Monoclinic Mn3NiAs8 from first principles

The starting structure is that of Fe3NiSb8 (P2/m), with Fe replaced by Mn, and Sb replaced by As.

VASP relaxed the atoms and the lattice in PBE, with PBE PAW potentials (Mn_pv, Ni_pv, As), a 520 eV cutoff, Gaussian smearing of 0.1 eV and 5×9×2 k-points along the computed cell's own vectors. The spins are collinear and spin–orbit coupling is left out, so no moment has an orbital part. An atom's moment is the part within a sphere round it, so the atoms' moments needn't add up to the cell's. In a test, such moments on V to Ni lay typically 0.2 to 0.4 μB from measured ordered moments. In a test, a search of spin orders like the one below ended with antiparallel spins for three in four known antiferromagnets, and with parallel ones for seven in eight ferromagnets.

Computing times, on virtual CPUs of a shared Intel Xeon server
Method | k-points | Work | Runs | Total CPU time
PBE (VASP) | 5×9×2 | 1 cell of 12 atoms, relaxed | 8 | 4.9 h
A total includes any relaxation, mostly from another method's geometry, and further runs for band edges, spin states, other properties or references, whose cells and meshes can differ.

The PBE formation energy is against the pure elements, each relaxed by the same method, and has no fitted corrections. In a test on known compounds, such values lay typically 0.05 eV per atom from measured enthalpies, and over 0.18 in one case of ten. It doesn't show whether the crystal is stable against other compounds.

Net spin moment of the 12-atom cell: PBE gives 2.07 μB
Formation energy: PBE gives −0.221 eV/atom
Volume: PBE gives 15.90 Å³ per atom

In PBE the state given has parallel spins, and no gap or one of under 0.1 eV. Its spins started with sizes of 4 μB on Mn and 1.5 μB on Ni. The crystal was first relaxed from a start with parallel spins, and two other patterns of signs were then tried at that geometry. The first state is the one given. The nearest other had antiparallel spins that cancel, and lay 4 meV per atom of Mn above it. So small a difference leaves the true order open. The relaxation kept the symmetry of the atoms and their starting spins. Any distortions of under 0.02 Å were then averaged out.

The crystal is monoclinic, P2/m (No. 10), with a = 5.366 Å, b = 2.919 Å, c = 12.182 Å, β = 90.0°. These and the sites are of the conventional cell, and the computed one has 12 atoms.

Element | Site | Position | Spin moment in PBE (μB)
Mn | 2n | 0.5013, 1/2, 0.2521 | 0.68
Mn | 1a | 0, 0, 0 | 1.08
Ni | 1c | 0, 0, 1/2 | −0.09
As | 2n | 0.3183, 1/2, 0.0695 | −0.04
As | 2n | 0.3248, 1/2, 0.5690 | −0.01
As | 2m | 0.8143, 0, 0.1814 | −0.04
As | 2m | 0.1790, 0, 0.3148 | −0.02